Relaxed structures: SrF2

Films of SrF2 with (110) faces were cut to different thicknesses. Each has the bulk's composition, and bare surfaces. The in-plane lattice was held at the bulk's, and all atoms relaxed.

The (110) surface of SrF2 (Fm-3m), 4.1 Å film, relaxed in r2SCAN (VASP):
6
Lattice="4.0988 0 0 0 5.7966 0 0 0 15.0391" pbc="T T F"
F 0 1.539 6.477
F 0 4.257 6.477
Sr 2.049 2.898 6.743
Sr 0 0 8.296
F 2.049 1.359 8.563
F 2.049 4.438 8.563

The (110) surface of SrF2 (Fm-3m), 8.2 Å film, relaxed in r2SCAN (VASP):
12
Lattice="4.0988 0 0 0 5.7966 0 0 0 19.1173" pbc="T T F"
F 0 1.532 6.494
F 0 4.264 6.494
Sr 2.049 2.898 6.644
Sr 0 0 8.436
F 2.049 1.449 8.569
F 2.049 4.348 8.569
F 0 1.449 10.549
F 0 4.347 10.549
Sr 2.049 2.898 10.682
Sr 0 0 12.473
F 2.049 1.366 12.623
F 2.049 4.43 12.623

The (110) surface of SrF2 (Fm-3m), 12.2 Å film, relaxed in r2SCAN (VASP):
18
Lattice="4.0988 0 0 0 5.7966 0 0 0 23.1955" pbc="T T F"
F 0 1.531 6.484
F 0 4.265 6.484
Sr 2.049 2.898 6.615
Sr 0 0 8.443
F 2.049 1.449 8.542
F 2.049 4.348 8.542
F 0 1.447 10.553
Sr 2.049 2.898 10.609
F 0 4.349 10.553
Sr 0 0 12.587
F 2.049 1.451 12.642
F 2.049 4.346 12.642
F 0 1.449 14.654
F 0 4.347 14.654
Sr 2.049 2.898 14.753
Sr 0 0 16.58
F 2.049 1.367 16.712
F 2.049 4.429 16.712

The (110) surface of SrF2 (Fm-3m), 12.2 Å film, relaxed in PBEsol (Quantum ESPRESSO):
18
Lattice="4.071 0 0 0 5.7573 0 0 0 23.1955" pbc="T T F"
F 0 1.524 6.531
F 0 4.233 6.531
Sr 2.036 2.879 6.669
Sr 0 0 8.464
F 2.036 1.438 8.569
F 2.036 4.32 8.569
F 0 1.439 10.563
Sr 2.036 2.879 10.621
F 0 4.318 10.563
Sr 0 0 12.574
F 2.036 1.44 12.633
F 2.036 4.318 12.633
F 0 1.441 14.627
F 0 4.316 14.627
Sr 2.036 2.879 14.731
Sr 0 0 16.526
F 2.036 1.355 16.665
F 2.036 4.403 16.665

The (110) surface of SrF2 (Fm-3m), 16.3 Å film, relaxed in r2SCAN (VASP):
24
Lattice="4.0988 0 0 0 5.7966 0 0 0 27.2738" pbc="T T F"
F 0 1.531 6.47
F 0 4.266 6.47
Sr 2.049 2.898 6.598
Sr 0 0 8.432
F 2.049 1.449 8.525
F 2.049 4.348 8.525
F 0 1.446 10.543
F 0 4.35 10.543
Sr 2.049 2.898 10.585
Sr 0 0 12.594
F 2.049 1.45 12.618
F 2.049 4.347 12.618
F 0 1.449 14.656
Sr 2.049 2.898 14.68
F 0 4.348 14.656
Sr 0 0 16.689
F 2.049 1.452 16.731
F 2.049 4.345 16.731
F 0 1.449 18.749
F 0 4.347 18.749
Sr 2.049 2.898 18.841
Sr 0 0 20.676
F 2.049 1.367 20.804
F 2.049 4.429 20.804

The (110) surface of SrF2 (Fm-3m), 16.3 Å film, relaxed in PBEsol (Quantum ESPRESSO):
24
Lattice="4.071 0 0 0 5.7573 0 0 0 27.2738" pbc="T T F"
F 0 1.524 6.533
F 0 4.234 6.533
Sr 2.036 2.879 6.668
Sr 0 0 8.471
F 2.036 1.438 8.569
F 2.036 4.319 8.569
F 0 1.438 10.57
Sr 2.036 2.879 10.613
F 0 4.319 10.57
Sr 0 0 12.601
F 2.036 1.439 12.627
F 2.036 4.318 12.627
F 0 1.44 14.647
F 0 4.318 14.647
Sr 2.036 2.879 14.673
Sr 0 0 16.66
F 2.036 1.441 16.704
F 2.036 4.317 16.704
F 0 1.441 18.705
F 0 4.317 18.705
Sr 2.036 2.879 18.803
Sr 0 0 20.605
F 2.036 1.355 20.741
F 2.036 4.402 20.741
